Relaxed structures: SrInAl2Sb

The amount of Sn in SrInAl2Sb was varied, by putting it in place of one In atom in cells of 30 and 20 atoms. In each cell the atoms and the lattice relaxed.

Sn substituting for In in SrInAl2Sb (P3m1), 16.7% Sn, relaxed in PBEsol (VASP):
{"group": "P31m", "cell": {"a": 7.877, "c": 15.433}, "sites": [["Al", "1a", 0, 0, 0.1941], ["Al", "1a", 0, 0, 0.6853], ["Al", "2b", "1/3", "2/3", 0.1928], ["Al", "2b", "1/3", "2/3", 0.6945], ["Al", "3c", 0, 0.6597, 0.8201], ["Al", "3c", 0, 0.6671, 0.3218], ["In", "1a", 0, 0, 0.3673], ["In", "2b", "1/3", "2/3", 0.3661], ["In", "2b", "1/3", "2/3", 0.8675], ["Sb", "3c", 0, 0.6649, 0.6298], ["Sb", "3c", 0, 0.667, 0.1272], ["Sn", "1a", 0, 0, 0.859], ["Sr", "3c", 0, 0.3324, 0.9916], ["Sr", "3c", 0, 0.334, 0.4936]]}

Sn substituting for In in SrInAl2Sb (P3m1), 25% Sn, relaxed in PBEsol (VASP):
20
Lattice="-4.5722 0.0087 -7.6617 4.5722 0.0087 -7.6617 4.5722 -7.906 0.0092" pbc="T T T"
Sr 4.572 -7.877 -15.205
Sr 2.296 -3.941 -15.211
Al 2.229 -6.593 -12.573
Al 0 -2.606 -12.593
Al 2.268 -1.329 -10.623
Al 4.572 -5.267 -10.468
Sb 2.273 -6.592 -9.642
Sb 6.872 -6.592 -9.642
Sb 0 -2.638 -9.609
Sb 4.572 -2.616 -9.646
Sr 0 0.008 -7.553
Sr 2.277 -3.95 -7.549
In 4.572 -5.238 -5.638
In -2.299 -1.311 -5.634
In 2.299 -1.311 -5.634
Sn 0 -5.257 -5.493
Al 2.343 -6.602 -4.912
Al 0 -2.556 -4.912
Al 4.572 -5.26 -2.966
Al 2.304 -1.338 -2.961
